CoNi2F6 (P42/mnm)

The starting structure is that of Li2VF6 (P42/mnm), with V replaced by Co, and Li replaced by Ni.

VASP relaxed the atoms and the lattice in PBE+U, with PBE PAW potentials (F, Co, Ni_pv), a 520 eV cutoff, Gaussian smearing of 0.05 eV, U = 3.32 eV on Co d, U = 6.2 eV on Ni d and 5×5×3 k-points along the computed cell's own vectors. r2SCAN was run once at that geometry, with no U, from the same starting spins. The spins are collinear and spin–orbit coupling is left out, so no moment has an orbital part. An atom's moment is the part within a sphere round it, so the atoms' moments needn't add up to the cell's. In a test, such moments on V to Ni lay typically 0.2 to 0.4 μB from measured ordered moments. In a test, a search of spin orders like the one below ended with antiparallel spins for three in four known antiferromagnets, and with parallel ones for seven in eight ferromagnets.

Computing times, on virtual CPUs of a shared server
Method | k-points | Work | Runs | Total CPU time
PBE+U (VASP) | 5×5×3 | 1 cell of 18 atoms, relaxed | 6 | 3.2 h
r2SCAN (VASP) | 5×5×3 | 1 cell of 18 atoms, fixed geometry | 1 | 58 min
A total includes any relaxation, mostly from another method's geometry, and further runs for band edges, spin states, other properties or references, whose cells and meshes can differ.

The PBE+U formation energy is against the pure elements, each relaxed by the same method but with no U on Co or Ni. It includes the fitted corrections of Wang et al. (2021) that the Materials Project uses: −0.462 eV for each F, −1.638 eV for each Co and −2.541 eV for each Ni. In a test on known compounds, such values lay typically 0.05 eV per atom from measured enthalpies, and over 0.18 in one case of ten. It doesn't show whether the crystal is stable against other compounds.

The crystal is tetragonal (P42/mnm). Its 18-atom cell in JSON:
{"lattice_angstrom": [[4.7249, 0.0, 0.0], [0.0, 4.7249, 0.0], [0.0, 0.0, 9.4084]], "species": ["F", "F", "F", "F", "F", "F", "F", "F", "F", "F", "F", "F", "Co", "Co", "Ni", "Ni", "Ni", "Ni"], "fractional": [[0.1971, 0.8029, 0.1687], [0.1971, 0.8029, 0.8313], [0.1949, 0.8051, 0.5], [0.3051, 0.3051, 0.0], [0.3029, 0.3029, 0.3313], [0.3029, 0.3029, 0.6687], [0.6971, 0.6971, 0.3313], [0.6971, 0.6971, 0.6687], [0.6949, 0.6949, 0.0], [0.8051, 0.1949, 0.5], [0.8029, 0.1971, 0.8313], [0.8029, 0.1971, 0.1687], [0.0, 0.0, 0.0], [0.5, 0.5, 0.5], [0.0, 0.0, 0.333], [0.0, 0.0, 0.667], [0.5, 0.5, 0.167], [0.5, 0.5, 0.833]]}

Spin moments in μB, in the same order of atoms:
PBE+U: 0.02 0.02 0.02 −0.02 −0.02 −0.02 −0.02 −0.02 −0.02 0.02 0.02 0.02 2.79 −2.79 1.84 1.84 −1.84 −1.84
r2SCAN: 0.03 0.03 0.03 −0.03 −0.03 −0.03 −0.03 −0.03 −0.03 0.03 0.03 0.03 2.75 −2.75 1.75 1.75 −1.75 −1.75

Net spin moment of the 18-atom cell: PBE+U gives 0.00 μB, r2SCAN gives 0.00 μB
Formation energy: PBE+U gives −2.358 eV/atom
Volume: PBE+U gives 11.67 Å³ per atom

In PBE+U the state given has antiparallel spins that cancel, and a gap at the computed k-points. Its spins started with sizes of 4 μB on Co and 3 μB on Ni. The crystal was first relaxed from a start with parallel spins, and two other patterns of signs were then tried at that geometry. The lower lay 15 meV per atom of Co or Ni below the first state, so it was relaxed in its turn and is the one given. The first had parallel spins, with a net moment of 14.00 μB for this cell. An order that wasn't tried may lie lower. The relaxation kept the symmetry of the atoms and their starting spins. Any distortions of under 0.02 Å were then averaged out.